SrCaTa2O6 (Imm2)

SrCaTa2O6 was built from SrCaRu2O6 (Imm2; itself made from SrRuO3 by substitution) by replacing Ru by Ta.

Method
VASP relaxed the cell in LDA, with PBE PAW potentials (O, Ca_sv, Sr_sv, Ta_pv), a 520 eV cutoff, Gaussian smearing of 0.1 eV. A copy was also relaxed with the machine-learned potential SevenNet-l3i5.

Computing times, on virtual CPUs of a shared server
Method | k-points | One run
LDA (VASP) | 8×8×8 | 4.7 min on 2 CPUs
SevenNet-l3i5 | n/a | 1.2 s on 1 CPU
One run is the wall time to compute the 10-atom cell from scratch, at fixed geometry with those k-points, plus any analysis of its bands, orbitals and charges, which differs between methods.

The density of states is a broadened average over interpolated bands, and can be 20% or more from the value at the Fermi level itself.

Structure
data_SrCaTa2O6
_symmetry_space_group_name_H-M 'Imm2'
_symmetry_Int_Tables_number 44
_cell_length_a 5.589
_cell_length_b 7.845
_cell_length_c 5.621
_cell_angle_alpha 90
_cell_angle_beta 90
_cell_angle_gamma 90
loop_
_atom_site_label
_atom_site_fract_x
_atom_site_fract_y
_atom_site_fract_z
O1 0.2444 0.2095 0.2432
O2 0 0 0.5834
O3 0 0.5 0.4342
Ca1 0 0 0.0179
Sr1 0.5 0 0.4941
Ta1 0 0.2499 0.4988

Properties
Property | LDA | SevenNet-l3i5
Formation energy (eV/atom) | −3.265 | −2.840
Volume per atom (Å³) | 12.32 | 12.98
Density of states at E_F (states/eV per atom) | 0.27 | n/a

It has no band gap in LDA, and the states at the Fermi level are mainly Ta d.

Stability
At 0 K, SevenNet-l3i5 finds almost no stiffness against one strain.